Ag2CdPbO4 (P2/m)

Ag2CdPbO4 was modelled from Na2CdPbO4 (P2/m) by replacing Na by Ag.

Method
VASP relaxed the cell in r2SCAN, with PBE PAW potentials (O, Ag, Cd, Pb_d), a 520 eV cutoff, Gaussian smearing of 0.1 eV. A copy was also relaxed with PBEsol (VASP), the machine-learned potential MACE-MPA-0 and BEEF-vdW (VASP).

Computing times, on virtual CPUs of a shared Intel Xeon server
Method | k-points | One run
r2SCAN (VASP) | 7×12×7 | 3.4 min on 6 CPUs
PBEsol (VASP) | 7×12×7 | 3.9 min on 2 CPUs
BEEF-vdW (VASP) | 7×12×7 | 2.7 min on 8 CPUs
r2SCAN+rVV10 (VASP) | 7×12×7 | 5.9 min on 6 CPUs
HSE06 (VASP) | 4×7×4 | 54 min on 16 CPUs
MACE-MPA-0 | n/a | under 1 s on 1 CPU
One run is the wall time to compute the 8-atom cell from scratch, at fixed geometry with those k-points, plus any analysis of its bands, orbitals and charges, which differs between methods.

A machine-learned potential finds that this structure, once disturbed, distorts and gains at least 102 meV per atom. BEEF-vdW is a GGA with nonlocal correlation for dispersion forces, fitted with surface chemistry in mind. The density of states is a broadened average over interpolated bands, and can be 20% or more from the value at the Fermi level itself.

Structure
The crystal is monoclinic (P2/m). Its primitive cell in JSON:
{"lattice_angstrom": [[5.8775, 0.0, -0.3189], [0.0, 3.3234, 0.0], [-2.2544, 0.0, 5.887]], "species": ["O", "O", "O", "O", "Ag", "Ag", "Cd", "Pb"], "fractional": [[0.2508, 0.0, 0.7142], [0.7492, 0.0, 0.2858], [0.2189, 0.5, 0.2955], [0.7811, 0.5, 0.7045], [0.0, 0.0, 0.0], [0.5, 0.5, 0.0], [0.5, 0.0, 0.5], [0.0, 0.5, 0.5]]}

Stability
At 0 K, MACE-MPA-0 finds it unstable against strain.

Properties
Property | r2SCAN | PBEsol | MACE-MPA-0 | BEEF-vdW
Formation energy (eV/atom) | −0.730 | −0.605 | −0.695 | −0.639
Volume per atom (Å³) | 14.08 | 13.89 | 14.73 | 15.02
Density of states at E_F (states/eV per atom) | 0.16 | 0.21 | n/a | 0.20

It has no band gap in r2SCAN, and the states at the Fermi level are mainly O p and Ag d.